Relaxed structures: BaB2O4

A uniaxial stress strained BaB2O4 along [0001]. Positive strain is tensile. The atoms and the rest of the lattice relaxed, so that the only stress is the imposed one.

BaB2O4 (R3c), relaxed in r2SCAN:
{"group": "R3c", "cell": {"a": 12.568, "c": 12.705}, "sites": [["B", "18b", 0.1232, 0.0221, 0.7558], ["B", "18b", 0.1296, 0.0426, 0.4936], ["Ba", "18b", 0.0032, 0.36, 0.6175], ["O", "18b", 0.0218, 0.1187, 0.2533], ["O", "18b", 0.0413, 0.1241, 0.9957], ["O", "18b", 0.1417, 0.4288, 0.4291], ["O", "18b", 0.1696, 0.4177, 0.1549]]}

BaB2O4 (R3c), relaxed in PBEsol:
{"group": "R3c", "cell": {"a": 12.491, "c": 12.645}, "sites": [["B", "18b", 0.1243, 0.023, 0.7564], ["B", "18b", 0.1306, 0.043, 0.493], ["Ba", "18b", 0.0035, 0.3594, 0.6174], ["O", "18b", 0.0227, 0.1201, 0.254], ["O", "18b", 0.0418, 0.1254, 0.995], ["O", "18b", 0.1411, 0.4261, 0.4294], ["O", "18b", 0.1686, 0.4154, 0.1547]]}

BaB2O4 (R3c), -2% uniaxial strain along [0001], relaxed in r2SCAN:
{"group": "R3c", "cell": {"a": 12.604, "c": 12.453}, "sites": [["B", "18b", 0.1224, 0.0209, 0.755], ["B", "18b", 0.1293, 0.0422, 0.4941], ["Ba", "18b", 0.0029, 0.3619, 0.6182], ["O", "18b", 0.0206, 0.1179, 0.2523], ["O", "18b", 0.0409, 0.1237, 0.9962], ["O", "18b", 0.141, 0.4303, 0.4289], ["O", "18b", 0.1696, 0.4185, 0.1554]]}

BaB2O4 (R3c), -2% uniaxial strain along [0001], relaxed in PBEsol:
{"group": "R3c", "cell": {"a": 12.527, "c": 12.393}, "sites": [["B", "18b", 0.1234, 0.0217, 0.7556], ["B", "18b", 0.1302, 0.0426, 0.4935], ["Ba", "18b", 0.0032, 0.3613, 0.6181], ["O", "18b", 0.0214, 0.1193, 0.2529], ["O", "18b", 0.0414, 0.1249, 0.9956], ["O", "18b", 0.1402, 0.4277, 0.4293], ["O", "18b", 0.1684, 0.4162, 0.155]]}

BaB2O4 (R3c), -1% uniaxial strain along [0001], relaxed in r2SCAN:
{"group": "R3c", "cell": {"a": 12.586, "c": 12.58}, "sites": [["B", "18b", 0.1228, 0.0215, 0.7554], ["B", "18b", 0.1295, 0.0424, 0.4939], ["Ba", "18b", 0.003, 0.361, 0.6178], ["O", "18b", 0.0212, 0.1183, 0.2528], ["O", "18b", 0.0411, 0.1239, 0.996], ["O", "18b", 0.1414, 0.4295, 0.429], ["O", "18b", 0.1696, 0.4181, 0.1551]]}

BaB2O4 (R3c), -1% uniaxial strain along [0001], relaxed in PBEsol:
{"group": "R3c", "cell": {"a": 12.509, "c": 12.52}, "sites": [["B", "18b", 0.1239, 0.0224, 0.756], ["B", "18b", 0.1304, 0.0428, 0.4932], ["Ba", "18b", 0.0034, 0.3604, 0.6178], ["O", "18b", 0.0221, 0.1197, 0.2534], ["O", "18b", 0.0416, 0.1252, 0.9953], ["O", "18b", 0.1407, 0.4269, 0.4294], ["O", "18b", 0.1685, 0.4158, 0.1548]]}

BaB2O4 (R3c), +1% uniaxial strain along [0001], relaxed in r2SCAN:
{"group": "R3c", "cell": {"a": 12.551, "c": 12.834}, "sites": [["B", "18b", 0.1236, 0.0227, 0.7562], ["B", "18b", 0.1298, 0.0428, 0.4933], ["Ba", "18b", 0.0033, 0.359, 0.6172], ["O", "18b", 0.0224, 0.119, 0.2539], ["O", "18b", 0.0416, 0.1244, 0.9954], ["O", "18b", 0.1422, 0.428, 0.4291], ["O", "18b", 0.1697, 0.4173, 0.1548]]}

BaB2O4 (R3c), +1% uniaxial strain along [0001], relaxed in PBEsol:
{"group": "R3c", "cell": {"a": 12.474, "c": 12.773}, "sites": [["B", "18b", 0.1247, 0.0237, 0.7569], ["B", "18b", 0.1308, 0.0432, 0.4927], ["Ba", "18b", 0.0036, 0.3584, 0.6171], ["O", "18b", 0.0233, 0.1205, 0.2546], ["O", "18b", 0.0421, 0.1256, 0.9947], ["O", "18b", 0.1415, 0.4253, 0.4295], ["O", "18b", 0.1687, 0.415, 0.1546]]}

BaB2O4 (R3c), +2% uniaxial strain along [0001], relaxed in r2SCAN:
{"group": "R3c", "cell": {"a": 12.535, "c": 12.961}, "sites": [["B", "18b", 0.124, 0.0234, 0.7567], ["B", "18b", 0.13, 0.043, 0.4931], ["Ba", "18b", 0.0034, 0.3581, 0.6168], ["O", "18b", 0.023, 0.1194, 0.2545], ["O", "18b", 0.0418, 0.1246, 0.9951], ["O", "18b", 0.1426, 0.4273, 0.4292], ["O", "18b", 0.1698, 0.417, 0.1547]]}

BaB2O4 (R3c), +2% uniaxial strain along [0001], relaxed in PBEsol:
{"group": "R3c", "cell": {"a": 12.456, "c": 12.899}, "sites": [["B", "18b", 0.1251, 0.0243, 0.7573], ["B", "18b", 0.131, 0.0435, 0.4924], ["Ba", "18b", 0.0036, 0.3574, 0.6167], ["O", "18b", 0.0239, 0.1208, 0.2552], ["O", "18b", 0.0423, 0.1259, 0.9943], ["O", "18b", 0.1419, 0.4246, 0.4295], ["O", "18b", 0.1688, 0.4146, 0.1546]]}

BaB2O4 (R3c), +2% uniaxial strain along [0001], other dimensions held, relaxed in r2SCAN:
{"group": "R3c", "cell": {"a": 12.569, "c": 12.961}, "sites": [["B", "18b", 0.1236, 0.023, 0.7567], ["B", "18b", 0.1297, 0.0427, 0.4929], ["Ba", "18b", 0.0034, 0.3581, 0.617], ["O", "18b", 0.0227, 0.119, 0.2546], ["O", "18b", 0.0415, 0.1243, 0.9947], ["O", "18b", 0.1426, 0.428, 0.4292], ["O", "18b", 0.1699, 0.4176, 0.1549]]}

BaB2O4 (R3c), +2% uniaxial strain along [0001], other dimensions held, relaxed in PBEsol:
{"group": "R3c", "cell": {"a": 12.491, "c": 12.899}, "sites": [["B", "18b", 0.1247, 0.024, 0.7574], ["B", "18b", 0.1306, 0.0432, 0.4923], ["Ba", "18b", 0.0037, 0.3574, 0.6168], ["O", "18b", 0.0236, 0.1205, 0.2553], ["O", "18b", 0.042, 0.1255, 0.994], ["O", "18b", 0.142, 0.4253, 0.4294], ["O", "18b", 0.1689, 0.4152, 0.1548]]}
